Relaxed structures: GaSiGe2C3N

In GaSiGe2C3N, every Ga atom was replaced by Al or In. Each began in the structure of GaSiGe2C3N, and the atoms and the lattice relaxed within its symmetry.

GaSiGe2C3N (Pm), relaxed in r2SCAN+D3(BJ)-ATM:
{"group": "Pm", "cell": {"a": 5.204, "b": 3.168, "c": 5.48, "beta": 90.17}, "sites": [["C", "1a", 0.1466, 0, 0.3389], ["C", "1a", 0.6158, 0, 0.0036], ["C", "1b", 0.6267, 0.5, 0.4879], ["Ga", "1a", 0.0023, 0, 0.0011], ["Ge", "1b", 0.0084, 0.5, 0.4929], ["Ge", "1b", 0.5031, 0.5, 0.8293], ["N", "1b", 0.1311, 0.5, 0.8224], ["Si", "1a", 0.5058, 0, 0.3292]]}

GaSiGe2C3N (Pm), relaxed in HISS+SOC:
{"group": "Pm", "cell": {"a": 5.172, "b": 3.154, "c": 5.456, "beta": 90.17}, "sites": [["C", "1a", 0.1458, 0, 0.3394], ["C", "1a", 0.6152, 0, 0.0029], ["C", "1b", 0.6271, 0.5, 0.4888], ["Ga", "1a", 0.0027, 0, 0.0008], ["Ge", "1b", 0.0088, 0.5, 0.4933], ["Ge", "1b", 0.5028, 0.5, 0.8293], ["N", "1b", 0.1314, 0.5, 0.8217], ["Si", "1a", 0.506, 0, 0.3292]]}

AlSiGe2C3N (Pm), relaxed in HSE06:
{"group": "Pm", "cell": {"a": 5.174, "b": 3.161, "c": 5.465, "beta": 90.08}, "sites": [["Al", "1a", 0.0089, 0, 0.996], ["C", "1a", 0.144, 0, 0.3368], ["C", "1a", 0.6201, 0, 0.0035], ["C", "1b", 0.6242, 0.5, 0.4888], ["Ge", "1b", 0.0074, 0.5, 0.4923], ["Ge", "1b", 0.5039, 0.5, 0.8309], ["N", "1b", 0.126, 0.5, 0.8282], ["Si", "1a", 0.5053, 0, 0.3287]]}

AlSiGe2C3N (Pm), relaxed in PBEsol:
{"group": "Pm", "cell": {"a": 5.186, "b": 3.166, "c": 5.473, "beta": 90.1}, "sites": [["Al", "1a", 0.0087, 0, 0.9962], ["C", "1a", 0.1442, 0, 0.3369], ["C", "1a", 0.6205, 0, 0.0036], ["C", "1b", 0.6242, 0.5, 0.4884], ["Ge", "1b", 0.0069, 0.5, 0.4921], ["Ge", "1b", 0.5043, 0.5, 0.8307], ["N", "1b", 0.1258, 0.5, 0.8288], ["Si", "1a", 0.5053, 0, 0.3287]]}

AlSiGe2C3N (Pm), relaxed in r2SCAN:
{"group": "Pm", "cell": {"a": 5.186, "b": 3.164, "c": 5.471, "beta": 90.07}, "sites": [["Al", "1a", 0.0088, 0, 0.9959], ["C", "1a", 0.1441, 0, 0.3364], ["C", "1a", 0.6208, 0, 0.0038], ["C", "1b", 0.6241, 0.5, 0.4885], ["Ge", "1b", 0.0072, 0.5, 0.4921], ["Ge", "1b", 0.5042, 0.5, 0.831], ["N", "1b", 0.1258, 0.5, 0.8289], ["Si", "1a", 0.5049, 0, 0.3287]]}

AlSiGe2C3N (Pm), relaxed in r2SCAN+D3(BJ)-ATM:
{"group": "Pm", "cell": {"a": 5.174, "b": 3.157, "c": 5.459, "beta": 90.08}, "sites": [["Al", "1a", 0.0088, 0, 0.9959], ["C", "1a", 0.1441, 0, 0.3364], ["C", "1a", 0.6209, 0, 0.0038], ["C", "1b", 0.6241, 0.5, 0.4885], ["Ge", "1b", 0.0071, 0.5, 0.4921], ["Ge", "1b", 0.5043, 0.5, 0.831], ["N", "1b", 0.1258, 0.5, 0.8289], ["Si", "1a", 0.505, 0, 0.3287]]}

AlSiGe2C3N (Pm), relaxed in HISS+SOC:
{"group": "Pm", "cell": {"a": 5.143, "b": 3.144, "c": 5.436, "beta": 90.09}, "sites": [["Al", "1a", 0.009, 0, 0.996], ["C", "1a", 0.1435, 0, 0.3373], ["C", "1a", 0.6195, 0, 0.0031], ["C", "1b", 0.6246, 0.5, 0.4894], ["Ge", "1b", 0.0074, 0.5, 0.4924], ["Ge", "1b", 0.5039, 0.5, 0.8309], ["N", "1b", 0.1267, 0.5, 0.8274], ["Si", "1a", 0.5053, 0, 0.3288]]}

InSiGe2C3N (Pm), relaxed in PBEsol:
{"group": "Pm", "cell": {"a": 5.348, "b": 3.234, "c": 5.657, "beta": 90.37}, "sites": [["C", "1a", 0.1547, 0, 0.3573], ["C", "1a", 0.5911, 0, 0.0043], ["C", "1b", 0.6332, 0.5, 0.4864], ["Ge", "1b", 0.0124, 0.5, 0.4939], ["Ge", "1b", 0.5004, 0.5, 0.8234], ["In", "1a", 0.999, 0, 0.0045], ["N", "1b", 0.1436, 0.5, 0.8034], ["Si", "1a", 0.5055, 0, 0.3321]]}

InSiGe2C3N (Pm), relaxed in r2SCAN:
{"group": "Pm", "cell": {"a": 5.353, "b": 3.237, "c": 5.667, "beta": 90.39}, "sites": [["C", "1a", 0.1549, 0, 0.3576], ["C", "1a", 0.5903, 0, 0.0046], ["C", "1b", 0.6332, 0.5, 0.4866], ["Ge", "1b", 0.0133, 0.5, 0.4942], ["Ge", "1b", 0.4998, 0.5, 0.8237], ["In", "1a", 0.9994, 0, 0.004], ["N", "1b", 0.144, 0.5, 0.8024], ["Si", "1a", 0.505, 0, 0.3322]]}

InSiGe2C3N (Pm), relaxed in r2SCAN+D3(BJ)-ATM:
{"group": "Pm", "cell": {"a": 5.341, "b": 3.229, "c": 5.654, "beta": 90.39}, "sites": [["C", "1a", 0.1549, 0, 0.3576], ["C", "1a", 0.5903, 0, 0.0045], ["C", "1b", 0.6333, 0.5, 0.4866], ["Ge", "1b", 0.0131, 0.5, 0.4941], ["Ge", "1b", 0.4999, 0.5, 0.8236], ["In", "1a", 0.9993, 0, 0.0042], ["N", "1b", 0.144, 0.5, 0.8025], ["Si", "1a", 0.5051, 0, 0.3322]]}

InSiGe2C3N (Pm), relaxed in HISS+SOC:
{"group": "Pm", "cell": {"a": 5.304, "b": 3.213, "c": 5.622, "beta": 90.36}, "sites": [["C", "1a", 0.1535, 0, 0.357], ["C", "1a", 0.5913, 0, 0.0035], ["C", "1b", 0.6334, 0.5, 0.4877], ["Ge", "1b", 0.0133, 0.5, 0.4946], ["Ge", "1b", 0.4996, 0.5, 0.8237], ["In", "1a", 0.9999, 0, 0.0037], ["N", "1b", 0.1436, 0.5, 0.803], ["Si", "1a", 0.5053, 0, 0.3321]]}

InSiGe2C3N (Pm), held on the lattice of GaSiGe2C3N, relaxed in HSE06:
{"group": "Pm", "cell": {"a": 5.205, "b": 3.173, "c": 5.488, "beta": 90.18}, "sites": [["C", "1a", 0.1549, 0, 0.3597], ["C", "1a", 0.5903, 0, 0.0024], ["C", "1b", 0.6337, 0.5, 0.4852], ["Ge", "1b", 0.0115, 0.5, 0.4938], ["Ge", "1b", 0.501, 0.5, 0.8223], ["In", "1a", 0.9988, 0, 0.0054], ["N", "1b", 0.1434, 0.5, 0.8047], ["Si", "1a", 0.5062, 0, 0.3318]]}

InSiGe2C3N (Pm), held on the lattice of GaSiGe2C3N, relaxed in PBEsol:
{"group": "Pm", "cell": {"a": 5.214, "b": 3.175, "c": 5.49, "beta": 90.18}, "sites": [["C", "1a", 0.1552, 0, 0.3599], ["C", "1a", 0.5905, 0, 0.0023], ["C", "1b", 0.6337, 0.5, 0.4846], ["Ge", "1b", 0.0107, 0.5, 0.4934], ["Ge", "1b", 0.5018, 0.5, 0.822], ["In", "1a", 0.9981, 0, 0.006], ["N", "1b", 0.1435, 0.5, 0.8052], ["Si", "1a", 0.5064, 0, 0.3318]]}

InSiGe2C3N (Pm), held on the lattice of GaSiGe2C3N, relaxed in r2SCAN:
{"group": "Pm", "cell": {"a": 5.216, "b": 3.175, "c": 5.493, "beta": 90.17}, "sites": [["C", "1a", 0.1553, 0, 0.3601], ["C", "1a", 0.5898, 0, 0.0027], ["C", "1b", 0.6338, 0.5, 0.485], ["Ge", "1b", 0.0114, 0.5, 0.4935], ["Ge", "1b", 0.5012, 0.5, 0.8223], ["In", "1a", 0.9984, 0, 0.0055], ["N", "1b", 0.1441, 0.5, 0.8042], ["Si", "1a", 0.5059, 0, 0.332]]}

InSiGe2C3N (Pm), held on the lattice of GaSiGe2C3N, relaxed in r2SCAN+D3(BJ)-ATM:
{"group": "Pm", "cell": {"a": 5.204, "b": 3.168, "c": 5.48, "beta": 90.17}, "sites": [["C", "1a", 0.1554, 0, 0.3602], ["C", "1a", 0.5897, 0, 0.0027], ["C", "1b", 0.6338, 0.5, 0.4849], ["Ge", "1b", 0.0112, 0.5, 0.4935], ["Ge", "1b", 0.5014, 0.5, 0.8222], ["In", "1a", 0.9983, 0, 0.0056], ["N", "1b", 0.1441, 0.5, 0.8043], ["Si", "1a", 0.506, 0, 0.332]]}

InSiGe2C3N (Pm), held on the lattice of GaSiGe2C3N, relaxed in HISS+SOC:
{"group": "Pm", "cell": {"a": 5.172, "b": 3.154, "c": 5.456, "beta": 90.17}, "sites": [["C", "1a", 0.1541, 0, 0.3593], ["C", "1a", 0.5908, 0, 0.002], ["C", "1b", 0.6339, 0.5, 0.486], ["Ge", "1b", 0.0116, 0.5, 0.4939], ["Ge", "1b", 0.5009, 0.5, 0.8225], ["In", "1a", 0.999, 0, 0.0052], ["N", "1b", 0.1434, 0.5, 0.8047], ["Si", "1a", 0.5061, 0, 0.3318]]}
